Relaxed structures: BaO

In BaO, every Ba atom was replaced by Ca or Sr. Each began in the structure of BaO, and the atoms and the lattice relaxed within its symmetry.

BaO (P63/mmc), relaxed in LDA (Quantum ESPRESSO):
{"group": "P6_3/mmc", "cell": {"a": 3.724, "c": 6.501}, "sites": [["Ba", "2c", "1/3", "2/3", 0.25], ["O", "2a", 0, 0, 0]]}

BaO (P63/mmc), relaxed in WC (SIESTA):
{"group": "P6_3/mmc", "cell": {"a": 3.765, "c": 6.56}, "sites": [["Ba", "2c", "1/3", "2/3", 0.25], ["O", "2a", 0, 0, 0]]}

CaO (P63/mmc), relaxed in LDA (Quantum ESPRESSO):
{"group": "P6_3/mmc", "cell": {"a": 3.245, "c": 5.696}, "sites": [["Ca", "2c", "1/3", "2/3", 0.25], ["O", "2a", 0, 0, 0]]}

CaO (P63/mmc), relaxed in WC (SIESTA):
{"group": "P6_3/mmc", "cell": {"a": 3.297, "c": 5.77}, "sites": [["Ca", "2c", "1/3", "2/3", 0.25], ["O", "2a", 0, 0, 0]]}

SrO (P63/mmc), relaxed in LDA (Quantum ESPRESSO):
{"group": "P6_3/mmc", "cell": {"a": 3.478, "c": 6.088}, "sites": [["O", "2a", 0, 0, 0], ["Sr", "2c", "1/3", "2/3", 0.25]]}

SrO (P63/mmc), relaxed in WC (SIESTA):
{"group": "P6_3/mmc", "cell": {"a": 3.53, "c": 6.159}, "sites": [["O", "2a", 0, 0, 0], ["Sr", "2c", "1/3", "2/3", 0.25]]}

SrO (P63/mmc), held on the lattice of BaO, relaxed in LDA (Quantum ESPRESSO):
{"group": "P6_3/mmc", "cell": {"a": 3.724, "c": 6.501}, "sites": [["O", "2a", 0, 0, 0], ["Sr", "2c", "1/3", "2/3", 0.25]]}

SrO (P63/mmc), held on the lattice of BaO, relaxed in WC (SIESTA):
{"group": "P6_3/mmc", "cell": {"a": 3.765, "c": 6.559}, "sites": [["O", "2a", 0, 0, 0], ["Sr", "2c", "1/3", "2/3", 0.25]]}
